ZnTiF6 (Fm-3m)

The starting structure is a calculated one from the Open Quantum Materials Database.

Structure relaxed by r2SCAN in our DFT code. Also run on that structure: the hybrid HSE06 (our DFT code). Relaxed separately: PBEsol (our DFT code) and the machine-learned potential PET-MAD-S 1.6.

Computing times, on virtual CPUs of a shared AMD EPYC server
Method | k-points | One run
r2SCAN (our DFT code) | 6×6×6 | 15 s on 1 CPU
PBEsol (our DFT code) | 6×6×6 | 11 s on 1 CPU
GLLB-SC (GPAW) | 6×6×6 | not given
MS-PBEl (VASP) | 6×6×6 | not given
HSE06 (our DFT code) | 3×3×3 | 25 s on 1 CPU
r2SCAN50 (our DFT code) | 3×3×3 | 42 s on 1 CPU
HSE06+BSE (VASP) | 5×5×5 | not given
PET-MAD-S 1.6 | n/a | under 1 s on 1 CPU
One run is the wall time to compute the 8-atom cell from scratch, at fixed geometry with those k-points, plus any analysis of its bands, orbitals and charges, which differs between methods. The time of a method with +BSE in its name includes its semilocal bands and screening, but not the run whose gap it borrows.

Band gap (eV): r2SCAN gives 4.74, HSE06 gives 6.68, PBEsol gives 4.42
Formation energy (eV/atom): r2SCAN gives −3.277, PBEsol gives −3.010, PET-MAD-S 1.6 gives −3.295
Volume per atom (Å³): r2SCAN gives 14.58, PBEsol gives 14.61, PET-MAD-S 1.6 gives 14.57
Mean static permittivity: r2SCAN gives 7.8, PBEsol gives 8.5
Bulk modulus (GPa): PBEsol gives 92, PET-MAD-S 1.6 gives 89
Mean electronic permittivity: r2SCAN gives 2.37, PBEsol gives 2.51

In r2SCAN the gap is direct; the valence edge is mainly F p and Zn d; the conduction edge is mainly Ti d. r2SCAN50 typically makes a semiconductor's gap 2.2 eV too wide. The hybrid r2SCAN50 in our DFT code disagrees on the band gap, giving 10.94 eV. Excitons were added by the Bethe-Salpeter equation (HSE06+BSE, in VASP), on PBEsol bands moved rigidly to the gap of HSE06. In tests, such excitons' binding energies lay up to 35% above those of published calculations. The ions are held still. In a polar crystal their screening weakens the real binding, at times severalfold if it is well under 1 eV. The equation's k-mesh and limited bands can put its refractive index 5% off, or 10% near the absorption edge. HSE06's gap is often 1 to 3 eV too narrow in a wide-gap crystal, and about 1 eV in a thin film, which puts the excitons too low by as much, and an index up to 15% too high. In HSE06+BSE, the lowest direct exciton's binding energy is 2.71 eV, the lowest bright exciton's energy is 4.60 eV and the mean refractive index at 589 nm is 1.61. The binding energy counts from the smallest direct gap, and that exciton is dark or weak.

At 0 K, r2SCAN finds it unstable, with imaginary vibration at the zone centre (down to 44i cm⁻¹).

The crystal is cubic (Fm-3m). Its primitive cell in POSCAR format:
ZnTiF6
1.0
-2.7421 -2.7421 3.8779
-2.7421 2.7421 3.8779
-5.4842 0 0
F Ti Zn
6 1 1
Direct
0.7409 0.2591 0.2591
0.2591 0.7409 0.7409
0.2591 0.7409 0.2591
0.7409 0.2591 0.7409
0.2591 0.2591 0.7409
0.7409 0.7409 0.2591
0.5 0.5 0.5
0 0 0

Ti has 6 F at 1.87 Å; Zn has 6 F at 2.01 Å.